Relaxed structures: Cu2CdSiSe2Te2

A uniaxial stress strained Cu2CdSiSe2Te2 along [001]. Positive strain is tensile. Indices refer to the conventional cell of the ordered crystal (C2). The atoms and the rest of the lattice relaxed, so that the only stress is the imposed one.

Cu2CdSiSe2Te2 (C2), -1% uniaxial strain along [001], relaxed in HSE06 (VASP):
{"group": "C2", "cell": {"a": 12.799, "b": 5.983, "c": 5.886, "beta": 116.16}, "sites": [["Cd", "2a", 0, 0.4937, 0], ["Cu", "4c", 0.2494, 0.4999, 0.7226], ["Se", "4c", 0.1262, 0.2336, 0.3997], ["Si", "2b", 0, 0.0278, 0.5], ["Te", "4c", 0.1354, 0.7841, 0.8589]]}

Cu2CdSiSe2Te2 (C2), -1% uniaxial strain along [001], relaxed in PBEsol (GPAW):
{"group": "C2", "cell": {"a": 12.662, "b": 5.919, "c": 5.822, "beta": 116.18}, "sites": [["Cd", "2a", 0, 0.4936, 0], ["Cu", "4c", 0.2494, 0.4991, 0.7239], ["Se", "4c", 0.1304, 0.2371, 0.3991], ["Si", "2b", 0, 0.0295, 0.5], ["Te", "4c", 0.1379, 0.7807, 0.8639]]}

Cu2CdSiSe2Te2 (C2), -1% uniaxial strain along [001], relaxed in r2SCAN (VASP):
{"group": "C2", "cell": {"a": 12.742, "b": 5.975, "c": 5.872, "beta": 116.22}, "sites": [["Cd", "2a", 0, 0.4917, 0], ["Cu", "4c", 0.2497, 0.5005, 0.7242], ["Se", "4c", 0.1291, 0.2348, 0.4021], ["Si", "2b", 0, 0.029, 0.5], ["Te", "4c", 0.1367, 0.7827, 0.8618]]}

Cu2CdSiSe2Te2 (C2), -2% uniaxial strain along [001], relaxed in HSE06 (VASP):
{"group": "C2", "cell": {"a": 12.818, "b": 6.006, "c": 5.826, "beta": 115.85}, "sites": [["Cd", "2a", 0, 0.4941, 0], ["Cu", "4c", 0.2488, 0.5, 0.7216], ["Se", "4c", 0.1261, 0.2332, 0.399], ["Si", "2b", 0, 0.0277, 0.5], ["Te", "4c", 0.1354, 0.7843, 0.8592]]}

Cu2CdSiSe2Te2 (C2), -2% uniaxial strain along [001], relaxed in PBEsol (GPAW):
{"group": "C2", "cell": {"a": 12.681, "b": 5.941, "c": 5.763, "beta": 115.87}, "sites": [["Cd", "2a", 0, 0.494, 0], ["Cu", "4c", 0.2488, 0.4991, 0.7229], ["Se", "4c", 0.1303, 0.2368, 0.3984], ["Si", "2b", 0, 0.0294, 0.5], ["Te", "4c", 0.1378, 0.7808, 0.8641]]}

Cu2CdSiSe2Te2 (C2), -2% uniaxial strain along [001], relaxed in r2SCAN (VASP):
{"group": "C2", "cell": {"a": 12.763, "b": 5.997, "c": 5.813, "beta": 115.93}, "sites": [["Cd", "2a", 0, 0.4924, 0], ["Cu", "4c", 0.2492, 0.5005, 0.7232], ["Se", "4c", 0.1289, 0.2345, 0.4013], ["Si", "2b", 0, 0.0289, 0.5], ["Te", "4c", 0.1367, 0.7827, 0.862]]}

Cu2CdSiSe2Te2 (C2), -3% uniaxial strain along [001], relaxed in HSE06 (VASP):
{"group": "C2", "cell": {"a": 12.837, "b": 6.029, "c": 5.767, "beta": 115.54}, "sites": [["Cd", "2a", 0, 0.4946, 0], ["Cu", "4c", 0.2482, 0.5, 0.7207], ["Se", "4c", 0.1259, 0.2329, 0.3983], ["Si", "2b", 0, 0.0276, 0.5], ["Te", "4c", 0.1353, 0.7844, 0.8594]]}

Cu2CdSiSe2Te2 (C2), -3% uniaxial strain along [001], relaxed in PBEsol (GPAW):
{"group": "C2", "cell": {"a": 12.7, "b": 5.965, "c": 5.704, "beta": 115.56}, "sites": [["Cd", "2a", 0, 0.4944, 0], ["Cu", "4c", 0.2479, 0.4992, 0.7217], ["Se", "4c", 0.1301, 0.2363, 0.3976], ["Si", "2b", 0, 0.0293, 0.5], ["Te", "4c", 0.1377, 0.7811, 0.8644]]}

Cu2CdSiSe2Te2 (C2), -3% uniaxial strain along [001], relaxed in r2SCAN (VASP):
{"group": "C2", "cell": {"a": 12.784, "b": 6.019, "c": 5.754, "beta": 115.61}, "sites": [["Cd", "2a", 0, 0.4929, 0], ["Cu", "4c", 0.2487, 0.5005, 0.7224], ["Se", "4c", 0.1287, 0.2343, 0.4007], ["Si", "2b", 0, 0.0288, 0.5], ["Te", "4c", 0.1367, 0.7828, 0.8621]]}

Cu2CdSiSe2Te2 (C2), -3% uniaxial strain along [001], other dimensions held, relaxed in HSE06 (VASP):
{"group": "C2", "cell": {"a": 12.706, "b": 5.962, "c": 5.767, "beta": 115.77}, "sites": [["Cd", "2a", 0, 0.4948, 0], ["Cu", "4c", 0.2485, 0.4992, 0.7203], ["Se", "4c", 0.1265, 0.2337, 0.3981], ["Si", "2b", 0, 0.0279, 0.5], ["Te", "4c", 0.136, 0.7841, 0.8598]]}

Cu2CdSiSe2Te2 (C2), -3% uniaxial strain along [001], other dimensions held, relaxed in PBEsol (GPAW):
{"group": "C2", "cell": {"a": 12.569, "b": 5.897, "c": 5.704, "beta": 115.81}, "sites": [["Cd", "2a", 0, 0.4954, 0], ["Cu", "4c", 0.2483, 0.498, 0.7213], ["Se", "4c", 0.1303, 0.2369, 0.3967], ["Si", "2b", 0, 0.0298, 0.5], ["Te", "4c", 0.1383, 0.7809, 0.8642]]}

Cu2CdSiSe2Te2 (C2), -3% uniaxial strain along [001], other dimensions held, relaxed in r2SCAN (VASP):
{"group": "C2", "cell": {"a": 12.647, "b": 5.954, "c": 5.754, "beta": 115.83}, "sites": [["Cd", "2a", 0, 0.4928, 0], ["Cu", "4c", 0.2482, 0.4997, 0.7217], ["Se", "4c", 0.1293, 0.2346, 0.4002], ["Si", "2b", 0, 0.0293, 0.5], ["Te", "4c", 0.1371, 0.783, 0.8626]]}
